Computed properties of BaBiBO4 (C2/m)

The starting structure is a calculated one from the Open Quantum Materials Database.

HSE06: hybrid DFT (our DFT code), gave the structure
r2SCAN: meta-GGA DFT (our DFT code), relaxed for itself
MACE-MPA-0: machine-learned potential, relaxed for itself
TM: meta-GGA DFT (VASP), at the HSE06 geometry

Computing times, on virtual CPUs of a shared AMD EPYC server
Method | k-points | One run
HSE06 (our DFT code) | 6×6×4 | 2.9 min on 4 CPUs
r2SCAN (our DFT code) | 6×6×4 | 1.9 min on 1 CPU
TM (VASP) | 6×6×4 | not given
r2SCAN+D3(BJ)-ATM (our DFT code) | 6×6×4 | 59 s on 1 CPU
HSE03 (our DFT code) | 4×4×3 | 61 s on 2 CPUs
MACE-MPA-0 | n/a | under 1 s on 1 CPU
One run is the wall time to compute the 14-atom cell from scratch, at fixed geometry with those k-points, plus any analysis of its bands, orbitals and charges, which differs between methods. Semilocal runs correct the energies, forces and stresses of HSE03 (our DFT code) for a coarse k-mesh, and a single run's time leaves them out.

Spin-orbit coupling is left out of the properties listed below, though the crystal holds Bi. TM is Tao and Mo's meta-GGA, which comes from an expansion of the density matrix. TM typically makes a semiconductor's gap 1.0 eV too narrow.

Property | Method and value
Band gap (eV) | HSE06 gives 4.18, r2SCAN gives 3.45, TM gives 3.11
Formation energy (eV/atom) | HSE06 gives −2.240, r2SCAN gives −2.384, MACE-MPA-0 gives −2.353
Volume per atom (Å³) | HSE06 gives 15.87, r2SCAN gives 15.66, MACE-MPA-0 gives 16.18
Bulk modulus (GPa) | MACE-MPA-0 gives 42
Harmonic-mean electron mass (m_e) | r2SCAN gives 0.782
Shear modulus (GPa) | MACE-MPA-0 gives 18
Debye temperature from elasticity (K) | MACE-MPA-0 gives 225
Highest TO phonon at Γ (cm⁻¹) | MACE-MPA-0 gives 1237

In HSE06 the gap is indirect.

At 0 K, PBEsol in our DFT code finds no imaginary vibration at the zone centre.

data_BaBiBO4
_symmetry_space_group_name_H-M 'C2/m'
_symmetry_Int_Tables_number 12
_cell_length_a 13.353
_cell_length_b 5.15
_cell_length_c 6.574
_cell_angle_alpha 90
_cell_angle_beta 100.59
_cell_angle_gamma 90
loop_
_atom_site_label
_atom_site_fract_x
_atom_site_fract_y
_atom_site_fract_z
B1 0.1115 0 0.67
O1 0.0457 0 0.8072
O2 0.659 0 0.0219
O3 0.1431 0.2317 0.5998
Ba1 0.175 0 0.2086
Bi1 0.4458 0 0.2396

Bi has 3 O at 2.01 to 2.21 Å; B has 3 O at 1.37 Å.